Relaxed structures: Ag2Cr2SnS6

The Cr and Sn atoms of Ag2Cr2SnS6 were arranged in different patterns on the sites that they share. All patterns used one cell of 22 atoms with 6 of these sites, and the atoms and the lattice relaxed.

Ag2Cr2SnS6 (C2/m), C2/m order with 67% unlike pairs, spin-polarized, relaxed in r2SCAN (VASP):
{"group": "C2/m", "cell": {"a": 6.199, "b": 10.806, "c": 7.659, "beta": 106.7}, "sites": [["Ag", "4g", 0, 0.1771, 0], ["Cr", "4h", 0, 0.3392, 0.5], ["S", "4i", 0.0898, 0.5, 0.3169], ["S", "8j", 0.1113, 0.1765, 0.3202], ["Sn", "2c", 0, 0, 0.5]]}

Ag2Cr2SnS6 (C2/m), C2/m order with 67% unlike pairs, spin-polarized, relaxed in PBEsol (VASP):
{"group": "C2/m", "cell": {"a": 6.136, "b": 10.69, "c": 7.57, "beta": 106.64}, "sites": [["Ag", "4g", 0, 0.1832, 0], ["Cr", "4h", 0, 0.3394, 0.5], ["S", "4i", 0.085, 0.5, 0.3166], ["S", "8j", 0.1142, 0.1796, 0.3203], ["Sn", "2c", 0, 0, 0.5]]}

Ag2Cr2SnS6 (C2/c), spin-polarized, relaxed in PBEsol (VASP):
{"group": "C2/c", "cell": {"a": 6.15, "b": 10.653, "c": 14.587, "beta": 98.03}, "sites": [["Ag", "8f", 0.2276, 0.0914, 0.5009], ["Cr", "4e", 0, 0.0897, 0.75], ["Cr", "4e", 0, 0.2496, 0.25], ["S", "8f", 0.1723, 0.0817, 0.3402], ["S", "8f", 0.2043, 0.4075, 0.3383], ["S", "8f", 0.2116, 0.2385, 0.8444], ["Sn", "4e", 0, 0.4049, 0.75]]}

Ag2Cr2SnS6 (C2), spin-polarized, relaxed in PBEsol (VASP):
{"group": "C2", "cell": {"a": 6.143, "b": 10.669, "c": 14.585, "beta": 97.32}, "sites": [["Ag", "4c", 0.2254, 0.0759, 0.2502], ["Ag", "4c", 0.2445, 0.9195, 0.751], ["Cr", "2a", 0, 0.2502, 0], ["Cr", "2a", 0, 0.9107, 0], ["Cr", "2b", 0, 0.0896, 0.5], ["Cr", "2b", 0, 0.4101, 0.5], ["S", "4c", 0.1691, 0.0817, 0.0898], ["S", "4c", 0.1774, 0.25, 0.5922], ["S", "4c", 0.2015, 0.408, 0.0885], ["S", "4c", 0.2051, 0.9293, 0.5905], ["S", "4c", 0.2052, 0.5707, 0.5897], ["S", "4c", 0.2086, 0.7617, 0.094], ["Sn", "2a", 0, 0.5948, 0], ["Sn", "2b", 0, 0.7507, 0.5]]}

Ag2Cr2SnS6 (C2/m), C2/m order with 33% unlike pairs, spin-polarized, relaxed in r2SCAN (VASP) (doubtful: the cells may differ in a second way, such as a distortion that only some of them made, so their differences needn't come from the stated change):
{"group": "C2/m", "cell": {"a": 6.207, "b": 10.767, "c": 13.681, "beta": 98.68}, "sites": [["Ag", "8j", 0.0742, 0.3292, 0.7181], ["Cr", "2b", 0, 0.5, 0], ["Cr", "2c", 0, 0, 0.5], ["Cr", "4h", 0, 0.3338, 0.5], ["S", "4i", 0.1376, 0.5, 0.4037], ["S", "4i", 0.1492, 0, 0.8937], ["S", "8j", 0.1207, 0.3408, 0.8967], ["S", "8j", 0.133, 0.1649, 0.404], ["Sn", "4g", 0, 0.1609, 0]]}

Ag2Cr2SnS6 (C2/m), C2/m order with 33% unlike pairs, spin-polarized, relaxed in PBEsol (VASP) (doubtful: the cells may differ in a second way, such as a distortion that only some of them made, so their differences needn't come from the stated change):
{"group": "C2/m", "cell": {"a": 6.162, "b": 10.699, "c": 13.343, "beta": 98.58}, "sites": [["Ag", "8j", 0.0691, 0.33, 0.7158], ["Cr", "2b", 0, 0.5, 0], ["Cr", "2c", 0, 0, 0.5], ["Cr", "4h", 0, 0.3336, 0.5], ["S", "4i", 0.1401, 0.5, 0.4049], ["S", "4i", 0.1579, 0, 0.8916], ["S", "8j", 0.1162, 0.3445, 0.8954], ["S", "8j", 0.1338, 0.1644, 0.405], ["Sn", "4g", 0, 0.1599, 0]]}
